Relaxed structures from a DFT study of Mo on Al's site in AlN (P63mc)

They can include metastable forms and reference structures, such as a clean host or a free molecule. Learned potentials proposed many of the starting structures, and made any amorphous part.

A periodic cell (Al77MoN78, charge +1, atomic moments summing to 1.8 μB), relaxed in r2SCAN:
156
Lattice="10.8748 2.6908 4.9791 6.2141 5.3816 -9.9581 -1.5535 8.0724 9.9581" pbc="T T T"
Al 7.786 6.269 -7.449
N 4.663 6.28 -5.562
N 7.766 6.28 -5.558
N 10.87 6.274 -5.552
Al 4.665 4.486 -4.966
Al 7.768 4.485 -4.961
Al 6.215 7.176 -4.965
Al 9.321 7.174 -4.962
Al 12.417 7.169 -4.962
N 4.664 4.488 -3.068
N 7.769 4.486 -3.061
N 6.214 7.177 -3.07
N 9.321 7.172 -3.062
N 12.426 7.173 -3.06
N 15.536 7.172 -3.069
N 7.768 9.86 -3.072
N 10.873 9.865 -3.069
N 13.977 9.865 -3.071
Al 3.115 3.591 -2.485
Al 6.216 3.586 -2.481
Al 4.664 6.281 -2.478
Al 7.764 6.281 -2.477
Al 10.872 6.276 -2.467
Al 13.978 6.275 -2.473
Al 6.216 8.967 -2.478
Al 9.322 8.967 -2.479
Al 12.42 8.968 -2.473
Al 15.519 8.96 -2.474
N 1.666 0.836 -0.615
N 3.105 3.586 -0.581
N 6.214 3.586 -0.581
N 4.662 6.28 -0.578
N 7.765 6.279 -0.579
N 10.877 6.271 -0.554
N 13.987 6.28 -0.578
N 6.216 8.97 -0.578
N 9.325 8.965 -0.581
N 12.432 8.97 -0.578
N 7.786 11.643 -0.585
N 4.664 11.666 -0.579
N 10.88 11.654 -0.58
N 13.984 11.66 -0.579
Al 3.177 1.802 0.025
Al 1.595 4.537 0.024
Al 4.668 4.489 0.01
Al 7.76 4.489 0.003
Al 10.878 4.483 0.034
Al 3.117 7.188 0.013
Al 6.214 7.178 0.012
Al 9.315 7.179 0.004
Al 12.438 7.181 0.005
Al 4.664 9.861 0.014
Al 7.776 9.855 0.011
Al 10.876 9.863 0.01
Al 13.983 9.869 0.012
Al 6.243 12.497 0.025
Al 9.333 12.551 0.011
Al 12.429 12.553 0.011
N 0.001 1.794 1.91
N 3.113 1.793 1.91
N 1.556 4.488 1.908
N 4.655 4.485 1.908
N 7.752 4.488 1.903
N 3.11 7.178 1.911
N 6.214 7.177 1.912
N 9.311 7.185 1.904
N 12.443 7.187 1.904
N 4.663 9.869 1.911
N 7.767 9.87 1.909
N 10.876 9.865 1.91
N 13.989 9.87 1.909
N 6.217 12.555 1.909
N 9.323 12.556 1.91
N 12.428 12.551 1.91
N 15.538 12.556 1.911
N 10.877 4.483 1.997
Al 9.276 3.56 2.446
Al 10.877 6.332 2.446
Al 3.109 3.588 2.506
Al 6.201 3.583 2.498
Al 1.558 6.287 2.504
Al 4.66 6.28 2.5
Al 7.763 6.281 2.493
Al 3.111 8.97 2.501
Al 6.216 8.971 2.5
Al 9.319 8.982 2.499
Al 12.436 8.984 2.498
Al 4.663 11.657 2.508
Al 7.775 11.658 2.509
Al 10.875 11.658 2.504
Al 13.984 11.662 2.501
Al 9.328 14.344 2.51
Al 12.422 14.337 2.501
N 9.212 3.524 4.364
N -0.001 3.586 4.395
N 3.101 3.584 4.4
N 6.189 3.581 4.398
N 1.556 6.276 4.399
N 4.659 6.278 4.399
N 7.77 6.276 4.398
N 10.876 6.403 4.364
N 3.112 8.969 4.399
N 6.217 8.97 4.401
N 9.313 8.991 4.4
N 12.437 8.993 4.398
N 4.663 11.662 4.403
N 7.766 11.667 4.405
N 10.869 11.66 4.404
N 13.985 11.667 4.402
N 12.411 14.333 4.402
Mo 10.876 4.483 4.832
Al 1.553 4.482 4.99
Al 4.645 4.487 4.992
Al 7.701 4.492 5.003
Al 3.108 7.176 4.989
Al 6.206 7.18 4.989
Al 9.28 7.226 5.002
Al 1.566 9.87 4.983
Al 4.664 9.867 4.989
Al 7.76 9.88 4.996
Al 10.874 9.875 4.995
Al 12.421 12.543 4.996
Al 9.319 12.556 5.001
Al 13.958 15.186 5.004
N 0.006 7.159 6.882
N 3.11 7.174 6.888
N 6.216 7.175 6.887
N 9.318 7.177 6.886
N 1.573 9.871 6.882
N 4.668 9.867 6.887
N 7.77 9.87 6.897
N 10.876 9.867 6.897
N 9.321 12.556 6.905
N 12.427 12.555 6.899
Al 0.051 8.942 7.426
Al 1.565 6.266 7.475
Al 4.663 6.276 7.48
Al 7.763 6.28 7.485
Al 10.874 6.298 7.484
Al 3.125 8.966 7.476
Al 6.217 8.968 7.479
Al 9.321 8.974 7.484
Al 7.767 11.663 7.492
Al 10.874 11.66 7.492
N 3.134 8.963 9.375
N 6.222 8.965 9.377
N 9.325 8.965 9.379
N 7.775 11.661 9.405
N 10.874 11.661 9.404
Al 9.32 7.172 9.97
Al 4.679 9.865 9.969
Al 7.771 9.854 9.963
Al 10.878 9.855 9.963
N 7.766 9.848 11.863
N 4.662 9.863 11.869
Al 9.325 8.963 12.453

A periodic cell (Al77MoN78, charge -1, atomic moments summing to 3.1 μB), relaxed in r2SCAN:
156
Lattice="10.8748 2.6908 4.9791 6.2141 5.3816 -9.9581 -1.5535 8.0724 9.9581" pbc="T T T"
Al 7.777 6.277 -7.444
N 4.642 6.275 -5.541
N 7.78 6.275 -5.535
N 10.879 6.276 -5.549
Al 4.655 4.486 -4.97
Al 7.767 4.489 -4.964
Al 6.211 7.181 -4.995
Al 9.326 7.177 -4.965
Al 12.434 7.181 -4.97
N 4.666 4.486 -3.074
N 7.77 4.483 -3.063
N 6.213 7.179 -3.084
N 9.328 7.177 -3.063
N 12.425 7.179 -3.065
N 15.53 7.17 -3.058
N 7.769 9.864 -3.069
N 10.864 9.874 -3.065
N 13.965 9.871 -3.063
Al 3.11 3.589 -2.487
Al 6.214 3.588 -2.481
Al 4.663 6.28 -2.489
Al 7.764 6.284 -2.495
Al 10.878 6.276 -2.475
Al 13.981 6.279 -2.489
Al 6.212 8.969 -2.487
Al 9.319 8.971 -2.477
Al 12.419 8.975 -2.479
Al 15.518 8.964 -2.468
N 3.129 3.602 -0.596
N 6.221 3.59 -0.584
N 4.668 6.283 -0.587
N 7.765 6.283 -0.598
N 10.876 6.268 -0.571
N 13.98 6.281 -0.593
N 6.215 8.962 -0.584
N 9.326 8.96 -0.583
N 12.421 8.97 -0.581
N 4.663 11.638 -0.595
N 7.785 11.618 -0.568
N 10.876 11.657 -0.571
N 13.977 11.661 -0.576
Al 3.135 1.81 0.022
Al 1.548 4.467 0.012
Al 4.667 4.491 0.004
Al 7.764 4.495 -0.003
Al 10.878 4.483 0.045
Al 3.113 7.176 0.007
Al 6.215 7.175 0.006
Al 9.316 7.173 -0.002
Al 12.432 7.178 0.003
Al 7.774 9.849 0.014
Al 4.661 9.863 0.004
Al 10.871 9.863 0.016
Al 13.973 9.867 0.016
Al 6.215 12.534 0.022
Al 9.315 12.563 0.013
Al 12.426 12.559 0.015
N 3.126 1.794 1.929
N 1.554 4.495 1.919
N 4.653 4.492 1.905
N 7.747 4.501 1.882
N 3.109 7.181 1.905
N 6.205 7.181 1.906
N 9.3 7.184 1.882
N 12.44 7.182 1.89
N 4.659 9.871 1.906
N 7.763 9.863 1.913
N 10.871 9.86 1.917
N 13.978 9.867 1.914
N 6.223 12.547 1.928
N 9.324 12.557 1.918
N 12.426 12.554 1.914
N 15.529 12.552 1.909
N 10.885 4.478 1.976
N -0.007 1.798 2.077
Al 3.099 3.588 2.502
Al 6.207 3.597 2.507
Al 9.276 3.574 2.49
Al 1.557 6.282 2.493
Al 4.655 6.282 2.502
Al 7.76 6.284 2.496
Al 10.866 6.322 2.49
Al 3.109 8.97 2.494
Al 6.209 8.973 2.502
Al 9.312 8.967 2.51
Al 12.429 8.965 2.514
Al 4.66 11.668 2.5
Al 7.771 11.659 2.506
Al 10.873 11.656 2.505
Al 13.979 11.659 2.505
Al 12.437 14.348 2.52
Al 9.333 14.351 2.508
N 9.103 3.512 4.327
N 10.834 6.501 4.325
N -0.007 3.609 4.415
N 3.091 3.59 4.404
N 6.159 3.595 4.404
N 1.558 6.283 4.392
N 4.647 6.287 4.403
N 7.739 6.293 4.394
N 3.11 8.973 4.39
N 6.205 8.979 4.402
N 9.29 9.006 4.406
N 12.444 8.983 4.409
N 4.658 11.664 4.403
N 7.765 11.67 4.407
N 10.872 11.653 4.404
N 13.983 11.659 4.403
N 12.425 14.327 4.415
Mo 10.991 4.412 4.948
Al 1.546 4.491 4.992
Al 4.633 4.493 4.994
Al 7.719 4.494 4.99
Al 3.099 7.185 4.993
Al 6.199 7.185 4.991
Al 9.289 7.205 4.989
Al 1.562 9.873 4.97
Al 4.654 9.873 4.989
Al 7.753 9.885 4.995
Al 10.872 9.856 4.987
Al 12.425 12.547 4.993
Al 9.324 12.556 4.992
Al 13.995 15.261 4.994
N 0.006 7.145 6.854
N 3.103 7.182 6.896
N 6.206 7.181 6.892
N 9.307 7.183 6.892
N 1.583 9.878 6.852
N 4.665 9.869 6.885
N 7.762 9.875 6.896
N 10.871 9.866 6.892
N 9.322 12.556 6.894
N 12.423 12.551 6.895
Al 0.063 8.934 7.429
Al 1.553 6.272 7.496
Al 4.655 6.283 7.489
Al 7.763 6.279 7.481
Al 10.871 6.295 7.49
Al 3.114 8.978 7.496
Al 6.212 8.972 7.483
Al 9.315 8.969 7.474
Al 7.77 11.665 7.489
Al 10.871 11.657 7.483
N 0.275 8.817 9.263
N 3.16 8.979 9.391
N 6.227 8.969 9.378
N 9.319 8.97 9.368
N 7.775 11.666 9.392
N 10.871 11.66 9.389
Al 9.314 7.179 9.97
Al 4.686 9.873 9.981
Al 7.774 9.864 9.965
Al 10.876 9.853 9.951
N 4.675 9.873 11.882
N 7.77 9.854 11.851
Al 9.323 8.967 12.452

A periodic cell (Al77MoN78, charge -2, atomic moments summing to 3.7 μB), relaxed in r2SCAN:
156
Lattice="10.8748 2.6908 4.9791 6.2141 5.3816 -9.9581 -1.5535 8.0724 9.9581" pbc="T T T"
N 6.214 7.175 -7.577
Al 7.796 6.265 -7.416
N 10.896 6.277 -5.554
N 4.603 6.253 -5.508
N 7.821 6.251 -5.504
Al 6.211 7.178 -5.088
Al 4.648 4.474 -4.962
Al 9.343 7.178 -4.963
Al 12.453 7.186 -4.981
N 4.662 4.476 -3.068
N 7.763 4.474 -3.068
N 6.208 7.18 -3.123
N 9.331 7.186 -3.068
N 12.427 7.178 -3.077
N 15.525 7.162 -3.055
N 7.772 9.879 -3.061
N 10.865 9.876 -3.073
N 13.958 9.864 -3.055
Al 3.101 3.584 -2.487
Al 6.209 3.579 -2.485
Al 4.664 6.283 -2.516
Al 7.755 6.287 -2.528
Al 10.877 6.279 -2.494
Al 13.979 6.273 -2.494
Al 6.211 8.964 -2.514
Al 9.318 8.978 -2.483
Al 12.415 8.973 -2.485
Al 15.508 8.956 -2.44
N 3.126 3.597 -0.593
N 6.216 3.588 -0.592
N 4.671 6.28 -0.605
N 7.759 6.284 -0.626
N 10.874 6.28 -0.601
N 13.976 6.271 -0.601
N 6.215 8.961 -0.603
N 9.319 8.969 -0.591
N 12.408 8.975 -0.587
N 4.665 11.642 -0.594
N 7.769 11.636 -0.568
N 10.867 11.662 -0.577
N 13.973 11.663 -0.575
Al 3.081 1.8 0.017
Al 1.543 4.453 0.014
Al 4.663 4.489 -0.001
Al 7.763 4.496 -0.022
Al 10.875 4.484 -0.017
Al 3.118 7.171 -0.001
Al 6.216 7.175 -0.008
Al 9.31 7.173 -0.024
Al 12.431 7.178 -0.014
Al 4.667 9.865 -0.004
Al 7.764 9.857 0.004
Al 10.863 9.865 0.011
Al 13.958 9.867 0.024
Al 6.198 12.582 0.016
Al 9.305 12.567 0.008
Al 12.421 12.56 0.01
N 3.134 1.79 1.932
N 1.56 4.502 1.927
N 4.661 4.484 1.904
N 7.754 4.501 1.859
N 10.876 4.483 1.865
N 3.116 7.181 1.901
N 6.209 7.179 1.894
N 9.302 7.175 1.857
N 12.446 7.18 1.864
N 4.665 9.872 1.9
N 7.773 9.856 1.906
N 10.87 9.858 1.911
N 13.964 9.871 1.919
N 6.232 12.542 1.93
N 9.328 12.555 1.913
N 12.422 12.559 1.909
N 15.521 12.559 1.914
Al 3.103 3.586 2.501
Al 6.226 3.598 2.504
Al 9.307 3.582 2.454
Al 1.561 6.287 2.489
Al 4.662 6.277 2.49
Al 7.768 6.278 2.481
Al 10.873 6.29 2.453
Al 9.32 8.946 2.505
Al 3.114 8.972 2.484
Al 6.215 8.97 2.488
Al 12.423 8.951 2.513
Al 7.776 11.649 2.499
Al 4.663 11.671 2.498
Al 10.876 11.652 2.5
Al 13.974 11.662 2.501
Al 9.34 14.352 2.504
Al 12.446 14.358 2.512
N 9.122 3.476 4.259
N 10.874 6.504 4.258
N 3.1 3.593 4.405
N 6.19 3.603 4.403
N -0.004 3.651 4.45
N 1.561 6.293 4.389
N 4.651 6.287 4.393
N 7.744 6.29 4.378
N 3.111 8.97 4.381
N 6.203 8.973 4.39
N 9.299 8.975 4.401
N 12.451 8.976 4.407
N 10.874 11.646 4.398
N 4.658 11.662 4.402
N 7.774 11.653 4.4
N 13.988 11.656 4.398
N 12.436 14.322 4.407
Al 1.556 4.504 5.002
Al 4.653 4.492 4.985
Al 7.793 4.491 4.989
Al 9.329 7.144 4.987
Al 3.103 7.185 4.99
Al 6.21 7.177 4.981
Al 10.875 9.841 4.975
Al 1.555 9.867 4.964
Al 4.655 9.869 4.984
Al 7.763 9.862 4.982
Al 6.222 12.545 4.996
Al 12.43 12.544 4.982
Al 9.327 12.553 4.98
Al 14.005 15.272 4.99
Mo 10.876 4.485 5.205
N -0.005 7.157 6.845
N 1.567 9.878 6.843
N 3.101 7.184 6.893
N 6.21 7.174 6.884
N 9.309 7.19 6.901
N 4.655 9.86 6.881
N 7.758 9.869 6.88
N 10.873 9.864 6.878
N 12.427 12.548 6.881
N 9.321 12.555 6.878
Al 0.013 8.963 7.437
Al 1.54 6.291 7.494
Al 4.655 6.284 7.481
Al 7.77 6.274 7.48
Al 10.872 6.309 7.519
Al 3.092 8.979 7.493
Al 6.208 8.968 7.47
Al 9.315 8.973 7.464
Al 7.765 11.66 7.466
Al 10.875 11.655 7.462
N 0.201 8.856 9.241
N 3.132 8.982 9.39
N 6.213 8.968 9.365
N 9.314 8.976 9.357
N 7.764 11.662 9.357
N 10.876 11.656 9.356
Al 7.766 9.866 9.945
Al 10.871 9.86 9.945
Al 9.309 7.191 9.978
Al 4.669 9.872 9.972
N 7.774 9.848 11.823
N 4.678 9.871 11.873
Al 9.322 8.975 12.45

A periodic cell (Al77MoN78, atomic moments summing to 2.5 μB), relaxed in r2SCAN:
156
Lattice="10.8748 2.6908 4.9791 6.2141 5.3816 -9.9581 -1.5535 8.0724 9.9581" pbc="T T T"
Al 7.793 6.267 -7.445
N 4.659 6.277 -5.558
N 7.777 6.274 -5.545
N 10.878 6.273 -5.548
Al 4.662 4.487 -4.968
Al 7.771 4.484 -4.959
Al 6.216 7.176 -4.979
Al 9.328 7.174 -4.962
Al 12.425 7.179 -4.963
N 4.665 4.486 -3.068
N 7.773 4.482 -3.058
N 6.216 7.176 -3.076
N 9.328 7.171 -3.06
N 12.428 7.174 -3.059
N 15.536 7.172 -3.068
N 7.771 9.857 -3.073
N 10.87 9.869 -3.066
N 13.973 9.868 -3.061
Al 3.113 3.588 -2.481
Al 6.217 3.586 -2.479
Al 4.665 6.28 -2.482
Al 7.766 6.28 -2.485
Al 10.878 6.273 -2.466
Al 13.983 6.278 -2.478
Al 6.217 8.967 -2.481
Al 9.324 8.966 -2.478
Al 12.423 8.971 -2.475
Al 15.53 8.97 -2.482
N 3.111 3.583 -0.579
N 6.218 3.587 -0.581
N 4.663 6.279 -0.582
N 7.765 6.281 -0.589
N 10.88 6.264 -0.555
N 13.987 6.278 -0.582
N 6.217 8.967 -0.58
N 9.33 8.956 -0.582
N 12.43 8.968 -0.578
N 7.8 11.617 -0.578
N 4.669 11.666 -0.576
N 10.884 11.652 -0.574
N 13.983 11.66 -0.575
Al 3.184 1.789 0.028
Al 1.571 4.518 0.014
Al 4.666 4.487 0.01
Al 7.762 4.492 0.002
Al 3.117 7.185 0.012
Al 6.214 7.176 0.009
Al 9.318 7.172 0.001
Al 12.438 7.178 0.006
Al 7.782 9.843 0.015
Al 4.665 9.867 0.013
Al 10.876 9.86 0.014
Al 13.984 9.866 0.01
Al 6.261 12.501 0.028
Al 9.334 12.552 0.013
Al 12.432 12.554 0.014
Al 10.883 4.479 0.054
N 3.127 1.792 1.921
N 1.556 4.487 1.908
N 4.656 4.489 1.908
N 7.749 4.495 1.891
N 3.109 7.179 1.909
N 6.207 7.179 1.907
N 9.305 7.182 1.891
N 12.444 7.185 1.899
N 4.661 9.869 1.911
N 7.767 9.862 1.913
N 10.874 9.859 1.915
N 13.988 9.87 1.91
N 6.226 12.546 1.92
N 12.428 12.549 1.913
N 9.325 12.555 1.915
N 15.538 12.556 1.913
N 0.02 1.781 1.967
N 10.887 4.477 2.012
Al 3.107 3.587 2.504
Al 6.205 3.592 2.509
Al 9.269 3.564 2.475
Al 1.558 6.28 2.5
Al 4.658 6.281 2.503
Al 7.759 6.283 2.496
Al 10.872 6.334 2.472
Al 3.11 8.97 2.501
Al 6.213 8.971 2.504
Al 9.316 8.97 2.511
Al 12.437 8.978 2.502
Al 4.664 11.662 2.505
Al 7.777 11.653 2.512
Al 10.875 11.654 2.506
Al 13.985 11.661 2.503
Al 9.336 14.347 2.513
Al 12.43 14.339 2.509
N 9.14 3.513 4.345
N 10.852 6.467 4.342
N -0.002 3.591 4.398
N 3.097 3.584 4.402
N 6.175 3.592 4.407
N 1.558 6.276 4.397
N 4.651 6.283 4.402
N 7.745 6.289 4.392
N 3.11 8.97 4.398
N 6.21 8.976 4.404
N 9.3 8.993 4.409
N 12.441 8.995 4.401
N 4.662 11.663 4.404
N 7.767 11.666 4.409
N 10.87 11.655 4.405
N 13.987 11.667 4.404
N 12.412 14.326 4.407
Mo 10.903 4.466 4.844
Al 1.55 4.482 4.988
Al 4.64 4.49 4.994
Al 7.723 4.502 5.001
Al 3.104 7.179 4.994
Al 6.201 7.183 4.992
Al 9.285 7.197 4.999
Al 1.566 9.87 4.985
Al 4.66 9.869 4.99
Al 7.759 9.879 5
Al 10.869 9.864 4.993
Al 12.421 12.542 4.998
Al 9.323 12.554 5.001
Al 13.96 15.216 4.996
N 0.011 7.153 6.878
N 3.109 7.177 6.895
N 6.212 7.177 6.892
N 9.314 7.178 6.894
N 1.579 9.872 6.877
N 4.671 9.868 6.887
N 7.769 9.872 6.901
N 10.876 9.865 6.897
N 9.324 12.554 6.903
N 12.426 12.552 6.9
Al 1.565 6.262 7.485
Al 4.663 6.278 7.486
Al 7.766 6.279 7.485
Al 10.872 6.282 7.475
Al 0.068 8.932 7.458
Al 3.127 8.97 7.487
Al 6.218 8.97 7.483
Al 9.322 8.967 7.482
Al 7.773 11.662 7.496
Al 10.873 11.657 7.494
N 0.212 8.853 9.339
N 3.166 8.966 9.383
N 6.232 8.966 9.38
N 9.329 8.967 9.378
N 7.779 11.663 9.406
N 10.875 11.659 9.404
Al 9.322 7.173 9.97
Al 4.693 9.869 9.978
Al 7.778 9.856 9.967
Al 10.881 9.853 9.965
N 7.77 9.849 11.861
N 4.673 9.869 11.878
Al 9.328 8.967 12.458

A periodic cell (Al77MoN78, charge +2, atomic moments summing to 0.9 μB), relaxed in r2SCAN:
156
Lattice="10.8748 2.6908 4.9791 6.2141 5.3816 -9.9581 -1.5535 8.0724 9.9581" pbc="T T T"
Al 7.801 6.255 -7.447
N 4.668 6.281 -5.567
N 7.761 6.282 -5.568
N 10.867 6.277 -5.557
Al 4.668 4.483 -4.964
Al 7.767 4.485 -4.958
Al 6.215 7.175 -4.955
Al 9.319 7.174 -4.959
Al 12.415 7.167 -4.961
N 4.667 4.488 -3.069
N 7.774 4.484 -3.061
N 6.219 7.174 -3.066
N 9.325 7.172 -3.061
N 12.427 7.174 -3.062
N 15.533 7.172 -3.069
N 7.769 9.861 -3.071
N 10.874 9.866 -3.071
N 13.977 9.866 -3.077
Al 3.12 3.593 -2.487
Al 6.219 3.587 -2.48
Al 4.665 6.281 -2.476
Al 7.771 6.278 -2.475
Al 10.875 6.274 -2.469
Al 13.972 6.268 -2.472
Al 15.485 8.945 -2.459
Al 6.218 8.967 -2.477
Al 9.323 8.967 -2.48
Al 12.415 8.965 -2.474
N 1.598 0.889 -0.621
N 3.113 3.588 -0.582
N 6.216 3.582 -0.579
N 4.661 6.282 -0.578
N 7.768 6.28 -0.575
N 10.879 6.277 -0.555
N 13.989 6.281 -0.578
N 6.218 8.97 -0.579
N 9.327 8.971 -0.58
N 12.434 8.973 -0.581
N 4.664 11.663 -0.583
N 7.777 11.658 -0.587
N 10.88 11.659 -0.583
N 13.987 11.657 -0.583
Al 3.176 1.814 0.025
Al 1.624 4.542 0.031
Al 4.676 4.492 0.007
Al 7.76 4.488 -0.001
Al 10.877 4.482 0.005
Al 3.116 7.19 0.01
Al 6.214 7.178 0.01
Al 9.316 7.183 0
Al 12.441 7.184 0.001
Al 4.666 9.854 0.01
Al 7.775 9.86 0.008
Al 10.879 9.87 0.01
Al 13.983 9.869 0.016
Al 6.231 12.498 0.02
Al 9.333 12.551 0.01
Al 12.431 12.552 0.011
N -0.013 1.796 1.857
N 3.103 1.795 1.906
N 1.554 4.485 1.909
N 4.655 4.485 1.905
N 7.756 4.487 1.91
N 3.108 7.176 1.907
N 6.211 7.178 1.909
N 9.311 7.184 1.908
N 12.44 7.183 1.908
N 4.66 9.869 1.906
N 7.763 9.871 1.907
N 10.876 9.865 1.91
N 13.989 9.867 1.91
N 6.211 12.56 1.901
N 9.319 12.558 1.909
N 12.428 12.551 1.91
N 15.539 12.553 1.91
N 10.87 4.485 1.965
Al 9.288 3.568 2.411
Al 10.876 6.318 2.41
Al 3.111 3.59 2.509
Al 6.199 3.583 2.494
Al 1.559 6.29 2.506
Al 4.659 6.28 2.5
Al 7.758 6.285 2.488
Al 3.11 8.968 2.501
Al 6.213 8.971 2.5
Al 9.318 8.985 2.492
Al 12.434 8.983 2.494
Al 4.662 11.652 2.51
Al 7.774 11.658 2.504
Al 10.873 11.659 2.498
Al 13.983 11.66 2.5
Al 9.327 14.344 2.504
Al 12.418 14.337 2.494
N 9.27 3.537 4.4
N 0 3.579 4.389
N 3.101 3.582 4.399
N 6.198 3.579 4.394
N 1.56 6.273 4.399
N 4.664 6.274 4.398
N 7.775 6.275 4.393
N 10.907 6.336 4.38
N 3.114 8.968 4.398
N 6.22 8.972 4.399
N 9.321 8.982 4.394
N 12.432 8.987 4.397
N 4.665 11.663 4.401
N 7.764 11.668 4.4
N 10.867 11.66 4.399
N 13.981 11.669 4.4
N 12.412 14.339 4.397
Mo 10.842 4.49 4.874
Al 1.555 4.482 4.993
Al 4.644 4.484 4.991
Al 7.684 4.509 5.004
Al 3.112 7.175 4.987
Al 6.203 7.184 4.987
Al 9.269 7.228 4.999
Al 1.569 9.868 4.978
Al 4.664 9.866 4.988
Al 7.761 9.88 4.993
Al 10.874 9.877 4.995
Al 12.417 12.544 4.993
Al 9.318 12.558 4.998
Al 13.965 15.154 5.012
N 0.003 7.163 6.882
N 3.109 7.175 6.886
N 6.217 7.174 6.883
N 9.32 7.179 6.877
N 1.568 9.872 6.882
N 4.668 9.868 6.886
N 7.77 9.87 6.893
N 10.878 9.867 6.894
N 9.323 12.555 6.902
N 12.427 12.553 6.894
Al 0.034 8.951 7.393
Al 1.564 6.269 7.47
Al 4.662 6.278 7.477
Al 7.761 6.284 7.485
Al 10.867 6.328 7.493
Al 3.123 8.966 7.47
Al 6.217 8.968 7.477
Al 9.321 8.982 7.482
Al 7.771 11.661 7.489
Al 10.875 11.66 7.489
N 3.118 8.963 9.371
N 6.219 8.963 9.376
N 9.325 8.961 9.378
N 7.77 11.657 9.403
N 10.877 11.658 9.401
Al 9.32 7.17 9.973
Al 7.769 9.85 9.958
Al 4.673 9.861 9.966
Al 10.881 9.852 9.958
N 4.659 9.865 11.867
N 7.766 9.854 11.868
Al 9.325 8.959 12.449

A periodic cell (Al31MoN32, charge +3), relaxed in HSE06:
64
Lattice="7.7677 2.6908 -4.9791 -1.5535 8.0724 -4.9791 7.7677 2.6908 4.9791" pbc="T T T"
N 4.661 9.868 -8.051
N 7.764 9.868 -8.053
Al 6.214 8.966 -7.453
N 4.662 6.276 -5.562
N 3.109 8.966 -5.564
N 6.218 8.97 -5.56
N 9.312 8.972 -5.565
N 10.868 11.665 -5.565
N 7.769 6.249 -5.55
Mo 7.77 4.488 -5.006
Al 3.1 7.179 -4.966
Al 4.664 9.859 -4.975
Al 7.766 9.858 -4.969
Al 10.868 9.869 -4.971
Al 4.579 4.525 -4.945
Al 6.138 7.225 -4.945
Al 9.393 7.229 -4.945
Al 12.417 12.467 -4.945
N 7.763 4.485 -3.161
N 1.552 4.486 -3.071
N 4.659 4.487 -3.071
N 10.872 4.486 -3.074
N 3.105 7.175 -3.073
N 6.21 7.175 -3.071
N 9.319 7.174 -3.071
N 12.423 7.176 -3.067
N 4.658 9.866 -3.071
N 7.766 9.863 -3.064
N 10.874 9.866 -3.075
N 13.979 9.87 -3.068
Al 3.098 3.586 -2.482
Al 1.564 6.277 -2.482
Al 4.648 6.285 -2.469
Al 10.876 6.279 -2.474
Al 3.113 8.959 -2.483
Al 6.21 8.977 -2.483
Al 9.332 8.98 -2.483
Al 12.42 8.974 -2.488
Al 10.87 11.644 -2.482
Al 6.134 3.544 -2.445
Al 9.398 3.543 -2.445
Al 7.765 6.367 -2.446
N 1.526 0.912 -0.572
N 3.107 3.589 -0.582
N 6.217 3.59 -0.577
N 9.315 3.59 -0.575
N 4.653 6.283 -0.579
N 7.766 6.273 -0.577
N 10.875 6.273 -0.58
N 14.01 6.293 -0.57
N 6.212 8.968 -0.582
N 9.325 8.967 -0.585
Al 3.189 1.833 0.033
Al 4.659 4.504 0.007
Al 7.766 4.484 0.005
Al 10.88 4.488 0.01
Al 6.197 7.166 0.006
Al 9.328 7.174 0.003
Al 7.775 9.774 0.032
N 7.766 4.485 1.94
N 10.876 4.486 1.915
Al 6.192 3.577 2.394
Al 9.341 3.576 2.394
Al 7.766 6.302 2.392

A periodic cell (Al31MoN32, charge +2, net moment 1 μB), relaxed in HSE06:
64
Lattice="7.7677 2.6908 -4.9791 -1.5535 8.0724 -4.9791 7.7677 2.6908 4.9791" pbc="T T T"
N 7.767 9.869 -8.051
N 4.658 9.867 -8.044
Al 3.103 8.96 -7.458
Al 6.215 8.973 -7.457
N 4.672 6.272 -5.56
N 7.797 6.314 -5.565
N 3.114 8.965 -5.561
N 6.218 8.975 -5.563
N 9.322 8.976 -5.564
N 10.868 11.655 -5.563
Mo 7.736 4.495 -5.059
Al 3.106 7.177 -4.968
Al 6.167 7.22 -4.953
Al 4.664 9.862 -4.976
Al 7.77 9.861 -4.974
Al 10.871 9.867 -4.969
Al 4.588 4.507 -4.95
Al 9.383 7.223 -4.944
Al 12.416 12.475 -4.944
N 1.555 4.489 -3.076
N 4.655 4.485 -3.069
N 7.756 4.486 -3.116
N 10.87 4.483 -3.068
N 3.109 7.174 -3.075
N 6.211 7.178 -3.072
N 9.317 7.175 -3.064
N 12.418 7.177 -3.069
N 4.657 9.862 -3.073
N 7.768 9.86 -3.075
N 10.874 9.866 -3.071
N 13.975 9.873 -3.072
Al 3.099 3.584 -2.48
Al 6.165 3.566 -2.456
Al 9.354 3.565 -2.462
Al 1.564 6.281 -2.483
Al 4.654 6.282 -2.474
Al 7.759 6.326 -2.459
Al 10.87 6.276 -2.477
Al 3.108 8.958 -2.482
Al 6.214 8.976 -2.482
Al 9.327 8.975 -2.48
Al 12.423 8.972 -2.486
N 1.576 0.895 -0.609
N 3.111 3.587 -0.578
N 6.218 3.591 -0.572
N 9.314 3.591 -0.572
N 13.954 6.241 -0.57
N 4.658 6.281 -0.579
N 7.765 6.272 -0.573
N 10.867 6.272 -0.583
N 6.218 8.97 -0.58
N 9.329 8.968 -0.583
Al 3.164 1.813 0.029
Al 4.661 4.497 0.006
Al 7.767 4.484 0.018
Al 10.878 4.485 0.005
Al 6.204 7.17 0.005
Al 9.323 7.175 0.001
Al 7.781 9.813 0.024
N 10.88 4.487 1.905
N 7.759 4.487 1.965
Al 6.18 3.57 2.424
Al 9.348 3.572 2.426
Al 7.766 6.315 2.422
